Magnetic moments of RbGd2CuS4 (Cmcm)

The starting structure is Materials Project mp-12322.

VASP relaxed the atoms and the lattice in PBE+U, with PBE PAW potentials (S, Cu, Rb_sv, Gd), a 520 eV cutoff, Gaussian smearing of 0.05 eV, U = 6 eV on Gd f and 6×6×2 k-points along the computed cell's own vectors. The spins are collinear and spin–orbit coupling is left out, so no moment has an orbital part. An atom's moment is the part within a sphere round it, so the atoms' moments needn't add up to the cell's. In a test, a search of spin orders like the one below ended with antiparallel spins for three in four known antiferromagnets, and with parallel ones for seven in eight ferromagnets.

Computing times, on virtual CPUs of a shared server
Method | k-points | Work | Runs | Total CPU time
PBE+U (VASP) | 6×6×2 | 1 cell of 16 atoms, relaxed | 6 | 31 h
A total includes any relaxation, mostly from another method's geometry, and further runs for band edges, spin states, other properties or references, whose cells and meshes can differ.

The PBE+U formation energy is against the pure elements, each relaxed by the same method. It includes the fitted corrections of Wang et al. (2021) that the Materials Project uses: −0.503 eV for each S. In a test on known compounds, such values lay typically 0.05 eV per atom from measured enthalpies, and over 0.18 in one case of ten. It doesn't show whether the crystal is stable against other compounds.

Property | Method and value
Net spin moment of the 16-atom cell | PBE+U gives 0.00 μB
Formation energy | PBE+U gives −1.882 eV/atom
Volume | PBE+U gives 24.36 Å³ per atom

In PBE+U the state given has antiparallel spins that cancel, and a gap at the computed k-points. Its spins started with sizes of 7 μB on Gd. The crystal was first relaxed from a start with parallel spins, and two other patterns of signs were then tried at that geometry. The lower lay 2 meV per atom of Gd below the first state, so it was relaxed in its turn and is the one given. The first had parallel spins, with a net moment of 28.00 μB for this cell. So small a difference leaves the true order open. The relaxation kept the symmetry of the atoms and their starting spins. Any distortions of under 0.02 Å were then averaged out.

The crystal is orthorhombic (Cmcm). Its 16-atom cell in fractional coordinates:
a, b, c = 7.245, 7.245, 13.906 Å; α, β, γ = 90°, 90°, 147.72°
S 0 0 0.5
S 0 0 0
S 0.7403 0.2597 0.1098
S 0.2597 0.7403 0.8902
S 0.5759 0.4241 0.75
S 0.7403 0.2597 0.3902
S 0.4241 0.5759 0.25
S 0.2597 0.7403 0.6098
Cu 0.1653 0.8347 0.75
Cu 0.8347 0.1653 0.25
Rb 0.1067 0.8933 0.25
Rb 0.8933 0.1067 0.75
Gd 0.3657 0.6343 0.4381
Gd 0.6343 0.3657 0.5619
Gd 0.3657 0.6343 0.0619
Gd 0.6343 0.3657 0.9381

Spin moments in μB, in the same order of atoms:
PBE+U: 0.00 0.00 0.02 −0.02 0.00 −0.02 0.00 0.02 0.00 0.00 0.00 0.00 6.86 −6.86 −6.86 6.86

The measured lattice constant a is 4.003 Å at 153 K (Yao and Ibers, 2004), while PBE+U gives 4.027 Å. The measured lattice constant b is 13.7095 Å at 153 K (Yao and Ibers, 2004), while PBE+U gives 13.918 Å. The measured lattice constant c is 13.8146 Å at 153 K (Yao and Ibers, 2004), while PBE+U gives 13.906 Å.